Relaxed structures: Ta3AlC2

The amount of W in Ta3AlC2 was varied, by putting it in place of one Ta atom (6-fold site) in cells of 36 and 12 atoms. In each cell the atoms and the lattice relaxed.

W substituting for Ta (6-fold site) in Ta3AlC2 (P63/mmc), 5.56% W, relaxed in r2SCAN (VASP):
{"group": "P-31m", "cell": {"a": 5.348, "c": 19.18}, "sites": [["Al", "2e", 0, 0, 0.2502], ["Al", "4h", "1/3", "2/3", 0.2501], ["C", "6k", 0, 0.3326, 0.5676], ["C", "6k", 0, 0.3333, 0.9316], ["Ta", "1a", 0, 0, 0], ["Ta", "2c", "1/3", "2/3", 0], ["Ta", "2d", "1/3", "2/3", 0.5], ["Ta", "6k", 0, 0.333, 0.3666], ["Ta", "6k", 0, 0.3333, 0.1345], ["W", "1b", 0, 0, 0.5]]}

W substituting for Ta (6-fold site) in Ta3AlC2 (P63/mmc), 5.56% W, relaxed in PBEsol (VASP):
{"group": "P-31m", "cell": {"a": 5.325, "c": 19.1}, "sites": [["Al", "2e", 0, 0, 0.2502], ["Al", "4h", "1/3", "2/3", 0.25], ["C", "6k", 0, 0.332, 0.5676], ["C", "6k", 0, 0.3333, 0.9315], ["Ta", "1a", 0, 0, 0], ["Ta", "2c", "1/3", "2/3", 0], ["Ta", "2d", "1/3", "2/3", 0.5], ["Ta", "6k", 0, 0.3333, 0.1341], ["Ta", "6k", 0, 0.3334, 0.3669], ["W", "1b", 0, 0, 0.5]]}

W substituting for Ta (6-fold site) in Ta3AlC2 (P63/mmc), 16.7% W, relaxed in r2SCAN (VASP):
12
Lattice="-1.5418 2.6705 0 -1.5418 -2.6705 0 0 0 19.1305" pbc="T T T"
Ta 0 0 0
C -1.542 0.89 1.314
Ta -1.542 -0.89 2.584
Al 0 0 4.808
Ta -1.542 -0.89 7.048
C -1.542 0.89 8.298
W 0 0 9.565
C -1.542 -0.89 10.833
Ta -1.542 0.89 12.083
Al 0 0 14.323
Ta -1.542 0.89 16.547
C -1.542 -0.89 17.817

W substituting for Ta (6-fold site) in Ta3AlC2 (P63/mmc), 16.7% W, relaxed in PBEsol (VASP):
12
Lattice="-1.5353 2.6593 0 -1.5353 -2.6593 0 0 0 19.0503" pbc="T T T"
Ta 0 0 0
C -1.535 0.886 1.31
Ta -1.535 -0.886 2.567
Al 0 0 4.788
Ta -1.535 -0.886 7.025
C -1.535 0.886 8.265
W 0 0 9.525
C -1.535 -0.886 10.785
Ta -1.535 0.886 12.025
Al 0 0 14.262
Ta -1.535 0.886 16.484
C -1.535 -0.886 17.74

W substituting for Ta (6-fold site) in Ta3AlC2 (P63/mmc), 16.7% W, relaxed in PBE (Quantum ESPRESSO):
12
Lattice="-1.5475 2.6804 0 -1.5475 -2.6804 0 0 0 19.1766" pbc="T T T"
Ta 0 0 0
C -1.548 0.893 1.317
Ta -1.548 -0.893 2.584
Al 0 0 4.82
Ta -1.548 -0.893 7.071
C -1.548 0.893 8.319
W 0 0 9.588
C -1.548 -0.893 10.857
Ta -1.548 0.893 12.106
Al 0 0 14.357
Ta -1.548 0.893 16.593
C -1.548 -0.893 17.859
